Computed properties of AlNbBi2Cl2 (P2/m)

This crystal was modelled from AlNbAs2Br2 (P2/m; itself made from SnSe2 by substitution) by replacing Br by Cl, then replacing As by Bi.

How was it computed?
VASP relaxed the cell in PBE+D3(BJ), with PBE PAW potentials (Al, Cl, Nb_sv, Bi_d), a 450 eV cutoff, Gaussian smearing of 0.1 eV. A copy was also relaxed with r2SCAN+rVV10 (VASP).

Computing times, on virtual CPUs of a shared server
Method | k-points | One run
PBE+D3(BJ) (VASP) | 6×12×6 | 2.1 min on 2 CPUs
r2SCAN+rVV10 (VASP) | 6×12×6 | 2.7 min on 16 CPUs
One run is the wall time to compute the 6-atom cell from scratch, at fixed geometry with those k-points, plus any analysis of its bands, orbitals and charges, which differs between methods.

A machine-learned potential finds that this structure, once disturbed, distorts and gains at least 42 meV per atom. The density of states is a broadened average over interpolated bands, and can be 20% or more from the value at the Fermi level itself.

Where are the atoms?
The crystal is monoclinic (P2/m). Its primitive cell in POSCAR format:
AlNbBi2Cl2
1.0
6.5856 0 -0.1583
0 3.1574 0
-0.1735 0 7.0936
Al Bi Cl Nb
1 2 2 1
Direct
0 0 0
0.3065 0.5 0.8131
0.6935 0.5 0.1869
0.787 0 0.6853
0.213 0 0.3147
0 0.5 0.5

What does the calculation predict?
Formation energy (eV/atom): PBE+D3(BJ) gives −0.332
Volume per atom (Å³): PBE+D3(BJ) gives 24.57, r2SCAN+rVV10 gives 25.23
Density of states at E_F (states/eV per atom): PBE+D3(BJ) gives 0.64, r2SCAN+rVV10 gives 0.63

It has no band gap in PBE+D3(BJ), and the states at the Fermi level are mainly Nb d.